Relaxed structures: Pd2B

In Pd2B, one Pd atom in 16 was replaced by Ti, Ga or Bi. All runs used one cell of 24 atoms, in which the atoms and the lattice relaxed.

Ti substituting for Pd in Pd2B (Pnnm), 1 in 16, relaxed in r2SCAN:
24
Lattice="4.77 5.1859 0 4.6979 -5.1193 0 -4.734 -0.0333 -6.2899" pbc="T T T"
Pd 1.169 4.413 -4.75
B 2.392 -2.6 -4.679
Pd 1.171 -0.836 -4.696
Pd -1.132 0.767 -4.741
Pd 3.593 0.893 -4.718
B 2.371 2.658 -4.71
Pd 1.235 1.77 -3.166
Pd 3.559 3.429 -3.151
Pd 1.199 -3.383 -3.124
Pd 3.523 -1.724 -3.139
B 0.007 0.018 -3.147
B 4.74 0.051 -3.143
Pd 3.557 -4.26 -1.572
B 2.335 -2.495 -1.579
Pd 5.905 -0.803 -1.594
B 2.428 2.553 -1.611
Pd 1.133 -0.739 -1.54
Pd 3.602 0.8 -1.549
Ti 5.739 -3.272 0
Pd 3.537 -1.736 0
B 9.274 -0.086 0
B 4.817 0.036 0
Pd 6 1.825 0
Pd 3.586 3.253 0

Ti substituting for Pd in Pd2B (Pnnm), 1 in 16, relaxed in PBEsol:
24
Lattice="4.7569 5.1443 0 4.6801 -5.0737 0 -4.7185 -0.0353 -6.2248" pbc="T T T"
Pd -1.144 0.754 -4.698
Pd 3.564 0.881 -4.667
B 2.362 2.635 -4.662
Pd 1.177 4.38 -4.703
B 2.395 -2.568 -4.619
Pd 1.18 -0.828 -4.642
Pd 1.178 -3.349 -3.095
Pd 3.53 -1.709 -3.099
B 0.004 0.02 -3.114
B 4.723 0.055 -3.111
Pd 1.217 1.76 -3.13
Pd 3.568 3.4 -3.125
Pd 3.525 -4.228 -1.558
B 2.324 -2.474 -1.563
Pd 5.898 -0.792 -1.582
B 2.433 2.541 -1.606
Pd 1.138 -0.729 -1.522
Pd 3.574 0.789 -1.527
Ti 5.727 -3.252 0
Pd 3.535 -1.725 0
B 9.247 -0.072 0
B 4.804 0.031 0
Pd 5.967 1.811 0
Pd 3.571 3.233 0

Ti substituting for Pd in Pd2B (Pnnm), 1 in 16, relaxed in HSE06:
24
Lattice="4.7775 5.1883 0 4.7006 -5.1174 0 -4.7391 -0.0354 -6.2203" pbc="T T T"
Pd 1.169 -0.841 -4.653
Pd -1.129 0.77 -4.682
Pd 3.609 0.905 -4.662
B 2.38 2.665 -4.66
Pd 1.169 4.411 -4.701
B 2.387 -2.607 -4.626
Pd 1.202 -3.386 -3.081
Pd 3.517 -1.709 -3.109
B 0.018 0.015 -3.117
B 4.757 0.051 -3.104
Pd 1.24 1.767 -3.139
Pd 3.555 3.444 -3.111
Pd 3.571 -4.248 -1.558
B 2.341 -2.487 -1.56
Pd 5.908 -0.805 -1.567
B 2.426 2.546 -1.594
Pd 1.13 -0.742 -1.519
Pd 3.61 0.806 -1.538
Ti 5.752 -3.291 0
Pd 3.54 -1.728 0
B 9.25 -0.1 0
B 4.817 0.055 0
Pd 6.017 1.829 0
Pd 3.591 3.247 0

Ti substituting for Pd in Pd2B (Pnnm), 1 in 16, relaxed in HISS:
24
Lattice="4.7509 5.209 0 4.6731 -5.1366 0 -4.712 -0.0362 -6.1922" pbc="T T T"
Pd -1.115 0.78 -4.662
Pd 1.156 4.422 -4.682
B 2.374 -2.618 -4.608
Pd 1.163 -0.847 -4.636
Pd 3.594 0.915 -4.636
B 2.364 2.678 -4.639
Pd 1.199 -3.404 -3.068
Pd 3.489 -1.706 -3.093
B 0.023 0.014 -3.104
B 4.735 0.05 -3.088
Pd 1.238 1.769 -3.124
Pd 3.528 3.467 -3.099
Pd 3.555 -4.258 -1.556
B 2.325 -2.495 -1.553
Pd 5.875 -0.811 -1.556
B 2.413 2.554 -1.585
Pd 1.117 -0.751 -1.51
Pd 3.597 0.816 -1.53
Ti 5.725 -3.313 0
Pd 3.513 -1.727 0
B 9.171 -0.104 0
B 4.792 0.058 0
Pd 5.991 1.829 0
Pd 3.573 3.259 0

Ga substituting for Pd in Pd2B (Pnnm), 1 in 16, relaxed in r2SCAN:
24
Lattice="4.5586 5.2845 0 4.5639 -5.2874 0 -4.5612 0.0015 -6.3675" pbc="T T T"
Pd 1.124 -0.856 -4.775
Pd -1.125 0.845 -4.781
Pd 3.524 0.891 -4.812
B 2.282 2.652 -4.79
Pd 1.087 4.416 -4.784
B 2.315 -2.64 -4.69
Pd 3.393 -1.765 -3.158
B 0.006 0.006 -3.193
B 4.568 0.005 -3.174
Pd 1.196 1.775 -3.219
Pd 3.391 3.521 -3.21
Pd 1.198 -3.511 -3.148
B 2.313 2.646 -1.677
Pd 3.526 -4.395 -1.555
B 2.284 -2.634 -1.578
Pd 1.089 -0.87 -1.583
Pd 5.685 -0.857 -1.593
Pd 3.437 0.844 -1.586
Ga 5.528 -3.357 0
Pd 3.443 -1.803 0
B 4.583 0.034 0
Pd 5.738 1.81 0
Pd 3.338 3.374 0
B 4.493 5.134 0

Ga substituting for Pd in Pd2B (Pnnm), 1 in 16, relaxed in PBEsol:
24
Lattice="4.5512 5.2484 0 4.537 -5.2345 0 -4.5441 -0.0069 -6.3001" pbc="T T T"
Pd 3.486 0.883 -4.755
Pd 1.136 -0.842 -4.721
Pd -1.131 0.833 -4.735
B 2.277 2.639 -4.739
Pd 1.103 4.394 -4.737
B 2.307 -2.61 -4.638
B 0.007 0.01 -3.16
Pd 1.177 1.771 -3.181
Pd 3.399 3.498 -3.18
Pd 1.17 -3.47 -3.119
Pd 3.392 -1.743 -3.12
B 4.551 0.017 -3.14
B 2.314 2.631 -1.662
B 2.27 -2.603 -1.561
Pd 1.096 -0.848 -1.563
Pd 5.681 -0.835 -1.579
Pd 3.413 0.84 -1.565
Pd 3.479 -4.359 -1.545
Ga 5.512 -3.362 0
Pd 3.44 -1.784 0
B 4.573 0.035 0
Pd 5.711 1.807 0
Pd 3.343 3.347 0
B 4.464 5.095 0

Ga substituting for Pd in Pd2B (Pnnm), 1 in 16, relaxed in HSE06:
24
Lattice="4.6119 5.2431 0 4.6069 -5.2372 0 -4.6094 -0.003 -6.2956" pbc="T T T"
Pd 3.56 0.886 -4.754
Pd 1.132 -0.857 -4.725
Pd -1.123 0.839 -4.724
B 2.304 2.633 -4.738
Pd 1.097 4.385 -4.737
B 2.356 -2.611 -4.625
B 0.015 0.005 -3.159
Pd 1.22 1.757 -3.175
Pd 3.424 3.506 -3.178
Pd 1.217 -3.483 -3.121
Pd 3.422 -1.734 -3.118
B 4.625 0.008 -3.136
B 2.358 2.629 -1.671
B 2.301 -2.607 -1.558
Pd 1.094 -0.855 -1.559
Pd 5.741 -0.854 -1.57
Pd 3.486 0.842 -1.572
Pd 3.557 -4.354 -1.542
Ga 5.571 -3.325 0
Pd 3.465 -1.783 0
B 4.629 0.039 0
Pd 5.803 1.802 0
Pd 3.372 3.335 0
B 4.517 5.078 0

Ga substituting for Pd in Pd2B (Pnnm), 1 in 16, relaxed in HISS:
24
Lattice="4.6027 5.2266 0 4.6054 -5.2272 0 -4.604 0.0003 -6.2724" pbc="T T T"
Pd 1.123 -0.86 -4.709
Pd -1.12 0.839 -4.705
Pd 3.562 0.885 -4.736
B 2.298 2.624 -4.722
Pd 1.089 4.37 -4.72
B 2.356 -2.605 -4.606
Pd 1.222 1.749 -3.164
Pd 3.412 3.498 -3.164
Pd 1.224 -3.478 -3.109
Pd 3.414 -1.729 -3.108
B 0.015 0.004 -3.149
B 4.619 0.004 -3.124
B 2.355 2.622 -1.667
B 2.299 -2.603 -1.55
Pd 1.09 -0.857 -1.553
Pd 5.727 -0.86 -1.563
Pd 3.484 0.839 -1.567
Pd 3.563 -4.342 -1.536
Ga 5.579 -3.317 0
Pd 3.461 -1.785 0
B 4.62 0.035 0
Pd 5.795 1.792 0
Pd 3.36 3.331 0
B 4.511 5.068 0

Bi substituting for Pd in Pd2B (Pnnm), 1 in 16, relaxed in r2SCAN:
24
Lattice="4.7847 5.4551 0 4.569 -5.2467 0 -4.6769 -0.1042 -6.3894" pbc="T T T"
Pd 1.185 -0.815 -4.779
Pd -1.038 0.887 -4.754
B 2.398 2.716 -4.835
Pd 1.097 4.432 -4.807
Pd 3.464 0.835 -4.746
B 2.492 -2.52 -4.572
Pd 3.591 3.666 -3.371
Pd 1.194 -3.482 -3.186
B 0.07 0.042 -3.195
B 4.747 0.146 -3.195
Pd 1.302 1.869 -3.203
Pd 3.483 -1.685 -3.018
B 2.6 2.83 -1.817
Pd 3.356 -4.516 -1.644
B 2.29 -2.635 -1.554
Pd 0.989 -0.918 -1.582
Pd 5.862 -0.711 -1.611
Pd 3.639 0.991 -1.635
Bi 5.53 -3.322 0
Pd 3.282 -1.509 0
B 9.041 -0.089 0
B 4.726 0.14 0
Pd 5.988 1.931 0
Pd 3.544 3.384 0

Bi substituting for Pd in Pd2B (Pnnm), 1 in 16, relaxed in PBEsol:
24
Lattice="4.7069 5.4514 0 4.4987 -5.2466 0 -4.6028 -0.1024 -6.3323" pbc="T T T"
B 2.349 2.727 -4.791
Pd 1.074 4.44 -4.785
Pd 1.2 -0.83 -4.744
Pd -1.043 0.862 -4.718
Pd 3.402 0.862 -4.67
B 2.48 -2.535 -4.522
Pd 3.543 3.689 -3.352
Pd 1.141 -3.462 -3.161
B 0.099 0.042 -3.173
B 4.701 0.145 -3.159
Pd 1.245 1.887 -3.171
Pd 3.439 -1.66 -2.98
B 2.584 2.814 -1.81
Pd 3.298 -4.487 -1.663
Pd 5.803 -0.728 -1.589
Pd 3.56 0.964 -1.614
B 2.245 -2.622 -1.541
Pd 0.97 -0.909 -1.547
Bi 5.436 -3.353 0
Pd 3.244 -1.51 0
B 8.814 -0.075 0
B 4.663 0.12 0
Pd 5.892 1.903 0
Pd 3.506 3.354 0

Bi substituting for Pd in Pd2B (Pnnm), 1 in 16, relaxed in HSE06:
24
Lattice="4.8235 5.4198 0 4.6054 -5.2122 0 -4.7145 -0.1038 -6.3159" pbc="T T T"
B 2.405 2.697 -4.777
Pd 1.186 -0.809 -4.724
Pd 3.503 0.84 -4.705
Pd -1.044 0.887 -4.7
Pd 1.113 4.411 -4.749
B 2.509 -2.499 -4.514
Pd 3.615 3.64 -3.326
Pd 1.208 -3.467 -3.155
B 0.059 0.04 -3.16
B 4.774 0.143 -3.156
Pd 1.317 1.849 -3.161
Pd 3.506 -1.676 -2.989
B 2.618 2.817 -1.802
Pd 3.394 -4.476 -1.61
Pd 1.004 -0.905 -1.567
Pd 5.9 -0.705 -1.592
Pd 3.671 0.99 -1.616
B 2.296 -2.619 -1.539
Bi 5.601 -3.312 0
Pd 3.322 -1.534 0
B 9.129 -0.094 0
B 4.757 0.138 0
Pd 6.026 1.924 0
Pd 3.563 3.383 0

Bi substituting for Pd in Pd2B (Pnnm), 1 in 16, relaxed in HISS:
24
Lattice="4.7979 5.4249 0 4.5886 -5.2237 0 -4.6933 -0.1006 -6.2882" pbc="T T T"
B 2.384 2.701 -4.753
Pd 1.172 -0.819 -4.708
Pd -1.041 0.887 -4.684
Pd 3.493 0.85 -4.684
Pd 1.107 4.421 -4.727
B 2.501 -2.508 -4.496
Pd 3.587 3.647 -3.304
B 0.058 0.037 -3.15
Pd 1.202 -3.47 -3.141
B 4.751 0.138 -3.138
Pd 1.307 1.854 -3.147
Pd 3.482 -1.677 -2.984
B 2.606 2.816 -1.792
Pd 3.389 -4.474 -1.604
Pd 1.002 -0.904 -1.561
Pd 5.865 -0.719 -1.581
Pd 3.652 0.988 -1.604
B 2.28 -2.623 -1.535
Bi 5.605 -3.337 0
Pd 3.323 -1.565 0
B 9.084 -0.091 0
B 4.736 0.133 0
Pd 5.997 1.922 0
Pd 3.55 3.401 0
